Relaxed structures: In3Ga3AsSb5

In In3Ga3AsSb5, every As atom was replaced by N or P. Each began in the structure of In3Ga3AsSb5, and the atoms and the lattice relaxed within its symmetry.

In3Ga3AsSb5 (Pmm2), relaxed in PBEsol (VASP):
{"group": "Pmm2", "cell": {"a": 5.544, "b": 5.612, "c": 9.328}, "sites": [["As", "1b", 0, 0.5, 0.7447], ["Ga", "1a", 0, 0, 0.0297], ["Ga", "1a", 0, 0, 0.3442], ["Ga", "1d", 0.5, 0.5, 0.9961], ["In", "1a", 0, 0, 0.6956], ["In", "1d", 0.5, 0.5, 0.3222], ["In", "1d", 0.5, 0.5, 0.6786], ["Sb", "1b", 0, 0.5, 0.0642], ["Sb", "1b", 0, 0.5, 0.4232], ["Sb", "1c", 0.5, 0, 0.2318], ["Sb", "1c", 0.5, 0, 0.5628], ["Sb", "1c", 0.5, 0, 0.9068]]}

In3Ga3NSb5 (Pmm2), unstable to distortion according to a learned potential, relaxed in PBEsol (VASP):
{"group": "Pmm2", "cell": {"a": 4.288, "b": 5.562, "c": 11.875}, "sites": [["Ga", "1a", 0, 0, 0.0546], ["Ga", "1a", 0, 0, 0.3842], ["Ga", "1d", 0.5, 0.5, 0.9515], ["In", "1a", 0, 0, 0.7128], ["In", "1d", 0.5, 0.5, 0.2979], ["In", "1d", 0.5, 0.5, 0.7126], ["N", "1b", 0, 0.5, 0.6578], ["Sb", "1b", 0, 0.5, 0.0917], ["Sb", "1b", 0, 0.5, 0.4814], ["Sb", "1c", 0.5, 0, 0.2239], ["Sb", "1c", 0.5, 0, 0.5419], ["Sb", "1c", 0.5, 0, 0.8895]]}
